Computed properties of TlAlNAs (R3m)

This crystal was built from GaAlNP (R3m; itself made from GaN by substitution) by replacing P by As, then replacing Ga by Tl.

We optimised the atoms and lattice with plane-wave PBEsol, keeping the symmetry. For comparison we relaxed it with the hybrid HSE06 and the machine-learned potential PET-OMat-S.

Computing times, on virtual CPUs of a shared AMD EPYC server
Method | k-points | One run
PBEsol | 13×13×13 | 3.4 min on 1 CPU
r2SCAN | 13×13×13 | 2.3 min on 1 CPU
HISS | 11×11×11 | 1.7 min on 16 CPUs
HSE06 | 11×11×11 | 79 s on 16 CPUs
PET-OMat-S | n/a | under 1 s on 1 CPU
One run is the wall time to compute the 8-atom cell from scratch, at fixed geometry with those k-points, plus any analysis of its bands, orbitals and charges, which differs between methods.

An atom moved by 0.8 Å as the cell relaxed, so its bonds may not be those that it was built with. The cell's proportions changed by 39% as it relaxed. A machine-learned potential finds that this structure, once disturbed, distorts and gains at least 76 meV per atom. HSE06 tends to make a metal's bands too wide and its moments too large, so a GGA is often nearer to measurement. The density of states is a broadened average over interpolated bands, and can be 20% or more from the value at the Fermi level itself.

The crystal is trigonal (R3m). Its primitive cell in fractional coordinates:
a, b, c = 3.305, 3.305, 15.722 Å; α, β, γ = 90°, 96.03°, 120°
N 0.0932 0.5466 0.6398
N 0.1599 0.0799 0.2398
Al 0.0169 0.5084 0.5253
Al 0.5041 0.752 0.2561
As 0.5878 0.2939 0.8817
As 0.6187 0.8094 0.4281
Tl 0.044 0.022 0.066
Tl 0.4755 0.2378 0.7133

At 0 K, PBEsol finds no imaginary vibration at the zone centre, though PET-OMat-S finds it unstable, with imaginary vibration in a supercell of 32 atoms (down to 136i cm⁻¹).

Property | PBEsol | HSE06 | PET-OMat-S
Formation energy (eV/atom) | −0.002 | 0.046 | 0.002
Volume per atom (Å³) | 18.46 | 18.81 | 19.40
Bulk modulus (GPa) | n/a | n/a | 61
Density of states at E_F (states/eV per atom) | 0.25 | 0.21 | n/a
Shear modulus (GPa) | n/a | n/a | 15

It has no band gap in PBEsol. It has none in HISS or HSE06 either.